Relaxed structures: ZnS

In ZnS, a fraction x of the Zn atoms was replaced by Cd. Every composition used one cell of 8 atoms with 4 of these sites, and the atoms and the lattice relaxed.

ZnS (F-43m), relaxed in r2SCAN (our DFT code):
{"group": "F-43m", "cell": {"a": 5.389}, "sites": [["S", "4d", 0.25, 0.25, 0.75], ["Zn", "4a", 0, 0, 0]]}

ZnS (F-43m), relaxed in TPSS (VASP):
{"group": "F-43m", "cell": {"a": 5.423}, "sites": [["S", "4d", 0.25, 0.25, 0.75], ["Zn", "4a", 0, 0, 0]]}

ZnS (F-43m), relaxed in mBEEF (VASP):
{"group": "F-43m", "cell": {"a": 5.427}, "sites": [["S", "4d", 0.25, 0.25, 0.75], ["Zn", "4a", 0, 0, 0]]}

ZnS (F-43m), relaxed in AM05 (SIESTA):
{"group": "F-43m", "cell": {"a": 5.405}, "sites": [["S", "4d", 0.25, 0.25, 0.75], ["Zn", "4a", 0, 0, 0]]}

Zn3CdS4 (P-43m), relaxed in TPSS (VASP):
{"group": "P-43m", "cell": {"a": 5.551}, "sites": [["Cd", "1a", 0, 0, 0], ["S", "4e", 0.2627, 0.2627, 0.7373], ["Zn", "3c", 0, 0.5, 0.5]]}

Zn3CdS4 (P-43m), relaxed in AM05 (SIESTA):
{"group": "P-43m", "cell": {"a": 5.52}, "sites": [["Cd", "1a", 0, 0, 0], ["S", "4e", 0.2616, 0.2616, 0.7384], ["Zn", "3c", 0, 0.5, 0.5]]}

ZnCdS2 (P-4m2), relaxed in r2SCAN (our DFT code):
{"group": "P-4m2", "cell": {"a": 3.956, "c": 5.705}, "sites": [["Cd", "1a", 0, 0, 0], ["S", "2g", 0, 0.5, 0.7241], ["Zn", "1c", 0.5, 0.5, 0.5]]}

ZnCdS2 (P-4m2), relaxed in TPSS (VASP):
{"group": "P-4m2", "cell": {"a": 3.99, "c": 5.746}, "sites": [["Cd", "1a", 0, 0, 0], ["S", "2g", 0, 0.5, 0.724], ["Zn", "1c", 0.5, 0.5, 0.5]]}

ZnCdS2 (P-4m2), relaxed in mBEEF (VASP):
{"group": "P-4m2", "cell": {"a": 3.966, "c": 5.721}, "sites": [["Cd", "1a", 0, 0, 0], ["S", "2g", 0, 0.5, 0.7258], ["Zn", "1c", 0.5, 0.5, 0.5]]}

ZnCdS2 (P-4m2), relaxed in AM05 (SIESTA):
{"group": "P-4m2", "cell": {"a": 3.962, "c": 5.687}, "sites": [["Cd", "1a", 0, 0, 0], ["S", "2g", 0, 0.5, 0.7263], ["Zn", "1c", 0.5, 0.5, 0.5]]}

ZnCd3S4 (P-43m), relaxed in TPSS (VASP):
{"group": "P-43m", "cell": {"a": 5.806}, "sites": [["Cd", "3d", 0, 0, 0.5], ["S", "4e", 0.2634, 0.2634, 0.2634], ["Zn", "1b", 0.5, 0.5, 0.5]]}

ZnCd3S4 (P-43m), relaxed in AM05 (SIESTA):
{"group": "P-43m", "cell": {"a": 5.743}, "sites": [["Cd", "3d", 0, 0, 0.5], ["S", "4e", 0.2622, 0.2622, 0.2622], ["Zn", "1b", 0.5, 0.5, 0.5]]}

CdS (F-43m), relaxed in TPSS (VASP):
{"group": "F-43m", "cell": {"a": 5.938}, "sites": [["Cd", "4a", 0, 0, 0], ["S", "4d", 0.25, 0.25, 0.75]]}

CdS (F-43m), relaxed in mBEEF (VASP):
{"group": "F-43m", "cell": {"a": 5.91}, "sites": [["Cd", "4a", 0, 0, 0], ["S", "4d", 0.25, 0.25, 0.75]]}
